Computed properties of Hf4Ni4Pb3Si (P-43m)

Hf4Ni4Pb3Si was modelled from HfNiSn (F-43m) by replacing Sn by Si, then replacing 75% of the Si by Pb in an ordered pattern.

How was it computed?
PBEsol: plane-wave DFT (VASP), gave the structure
SevenNet-0: machine-learned potential, relaxed for itself

Computing times, on virtual CPUs of a shared server
Method | k-points | One run
PBEsol (VASP) | 5×5×5 | 2.5 min on 1 CPU
SevenNet-0 | n/a | under 1 s on 1 CPU
One run is the wall time to compute the 12-atom cell from scratch, at fixed geometry with those k-points, plus any analysis of its bands, orbitals and charges, which differs between methods.

The properties listed below are for a state with no moment on Ni. Spin-orbit coupling is left out of the properties listed below, though the crystal holds Pb.

Where are the atoms?
The crystal is cubic (P-43m). Its primitive cell in extended XYZ format, in Å:
12
Lattice="0 6.0217 0 0 0 6.0217 6.0217 0 0" pbc="T T T"
Ni 1.58 1.431 1.431
Ni 4.442 1.431 4.591
Ni 4.442 4.591 1.431
Ni 1.58 4.591 4.591
Pb 3.011 3.011 3.011
Pb 0 3.011 0
Pb 0 0 3.011
Si 3.011 0 0
Hf 0 0 0
Hf 3.011 0 3.011
Hf 3.011 3.011 0
Hf 0 3.011 3.011

What does the calculation predict?
Property | PBEsol | SevenNet-0
Band gap (eV) | 0.35 | n/a
Formation energy (eV/atom) | −0.463 | −0.394
Volume per atom (Å³) | 18.20 | 18.97
Bulk modulus (GPa) | n/a | 139
Harmonic-mean electron mass (m_e) | 0.528 | n/a
Harmonic-mean hole mass (m_e) | 0.55 | n/a

In PBEsol the gap is direct in this ordered cell; the valence edge is mainly Hf d and Ni p; the conduction edge is mainly Ni d and Hf d.

What is known of its stability?
At 0 K, PBEsol finds no imaginary vibration at the zone centre. Its PBEsol energy of mixing from HfNiSi and HfNiPb in the F-43m structure is +30 meV/atom.